Relaxed structures: ZrCr3N4

Hydrostatic pressure was applied to ZrCr3N4. The atoms and the lattice relaxed at each pressure.

ZrCr3N4 (Cmmm), at 3 GPa, spin-polarized, relaxed in PBE (VASP):
{"group": "Cmmm", "cell": {"a": 5.968, "b": 8.519, "c": 3.064}, "sites": [["Cr", "2d", 0, 0, 0.5], ["Cr", "4e", 0.25, 0.25, 0], ["N", "4g", 0.2335, 0, 0], ["N", "4j", 0, 0.2404, 0.5], ["Zr", "2c", 0, 0.5, 0.5]]}

ZrCr3N4 (Cmmm), at 6 GPa, spin-polarized, relaxed in PBE (VASP):
{"group": "Cmmm", "cell": {"a": 5.943, "b": 8.484, "c": 3.052}, "sites": [["Cr", "2d", 0, 0, 0.5], ["Cr", "4e", 0.25, 0.25, 0], ["N", "4g", 0.233, 0, 0], ["N", "4j", 0, 0.2401, 0.5], ["Zr", "2c", 0, 0.5, 0.5]]}

ZrCr3N4 (Cmmm), at 9 GPa, spin-polarized, relaxed in PBE (VASP):
{"group": "Cmmm", "cell": {"a": 5.918, "b": 8.45, "c": 3.041}, "sites": [["Cr", "2d", 0, 0, 0.5], ["Cr", "4e", 0.25, 0.25, 0], ["N", "4g", 0.2324, 0, 0], ["N", "4j", 0, 0.2399, 0.5], ["Zr", "2c", 0, 0.5, 0.5]]}
